Relaxed structures: W2VN3

In W2VN3, every V atom was replaced by Al, Zr or Ta. Each began in the structure of W2VN3, and the atoms and the lattice relaxed within its symmetry.

W2AlN3 (C2/m), held on the lattice of W2VN3, relaxed in PBEsol (VASP):
{"group": "C2/m", "cell": {"a": 5.041, "b": 9.793, "c": 2.809, "beta": 123.76}, "sites": [["Al", "2d", 0, 0.5, 0.5], ["N", "2a", 0, 0, 0], ["N", "4g", 0, 0.3596, 0], ["W", "4h", 0, 0.1834, 0.5]]}
